Computed properties of Pd2PtHg2O8 (C2/m)

Pd2PtHg2O8 was derived from Pd3Zn2O8 (C2/m) by replacing 33.3% of the Pd by Pt in an ordered pattern, then replacing Zn by Hg.

How was it computed?
The geometry is from r2SCAN (VASP, 520 eV cutoff) under symmetry constraints. Single-point runs followed with the hybrid HSE06 (VASP). Values from PBEsol (GPAW) follow a separate relaxation.

Computing times, on virtual CPUs of a shared Intel Xeon server
Method | k-points | One run
r2SCAN (VASP) | 5×5×5 | not given
PBEsol (GPAW) | 5×5×5 | 3 min on 8 CPUs
LAK (VASP) | 5×5×5 | not given
TASK (VASP) | 5×5×5 | not given
HSE12 (VASP) | 3×3×3 | not given
HSE06 (VASP) | 3×3×3 | not given
PBEsol+DMFT (w2dynamics) | 6×6×6 | not given
One run is the wall time to compute the 13-atom cell from scratch, at fixed geometry with those k-points, plus any analysis of its bands, orbitals and charges, which differs between methods. DMFT's k-points and times are for primitive cells, which can have fewer atoms, and one run covers its bands and all the iterations of its loop.

Spin-orbit coupling is left out of the properties listed below, though the crystal holds Hg and Pt. Optical values are for the mean permittivity over polarisations, from direct transitions, broadened by 0.1 eV or more, and lack excitons, local fields and phonons. They have a k-mesh of their own (8×8×8), which can leave them a few per cent off. For HSE06 they come from the transitions of r2SCAN, all moved by the difference between the direct gaps, which can jump by a few tenths of an eV where that gap changes its k-point or its bands. The onset of absorption is not the band gap. In tests on known crystals, it was typically 23% too low in PBEsol and 8% too low in r2SCAN, but 9% too high with the hybrid HSE06.

Where are the atoms?
The crystal is monoclinic (C2/m). Its primitive cell in fractional coordinates:
a, b, c = 6.293, 6.293, 5.295 Å; α, β, γ = 104.88°, 104.88°, 58.27°
O 0.0963 0.0963 0.3936
O 0.9037 0.9037 0.6064
O 0.3963 0.3963 0.5602
O 0.6037 0.6037 0.4398
O 0.8864 0.3269 0.8779
O 0.1136 0.6731 0.1221
O 0.6731 0.1136 0.1221
O 0.3269 0.8864 0.8779
Hg 0.284 0.284 0.8465
Hg 0.716 0.716 0.1535
Pt 0 0 0
Pd 0.7481 0.2519 0.5
Pd 0.2519 0.7481 0.5

What does the calculation predict?
Property | Method and value
Band gap (eV) | r2SCAN gives 1.04, HSE06 gives 2.16, PBEsol gives 0.81
Formation energy (eV/atom) | r2SCAN gives −0.520, PBEsol gives −0.455
Volume per atom (Å³) | r2SCAN gives 13.11, PBEsol gives 12.99
Onset of strong absorption (10 per μm), in eV | r2SCAN gives 1.63, HSE06 gives 2.63, PBEsol gives 1.39

In r2SCAN the gap is indirect; the valence edge is mainly O p and Pd d; the conduction edge is mainly Pd d and O p. In VASP, PBEsol gives a formation energy of −0.497 eV/atom (while in GPAW it gives −0.455 eV/atom). Dynamical mean-field theory (PBEsol+DMFT in w2dynamics; U = 5.2 eV and J = 0.7 eV on Pd d; a static U of 8 eV on O p) describes the paramagnet at 600 K. Such results depend on U and J, and a gap is typically 0.6 eV off. The paramagnet is an insulator, whose states are 6% Pd d just below the gap and 51% just above. It has a gap of about 1.3 eV and no large unscreened d moment.

What is known of its stability?
At 0 K, the machine-learned potential MACE-MPA-0 finds no imaginary vibration in a supercell of 26 atoms.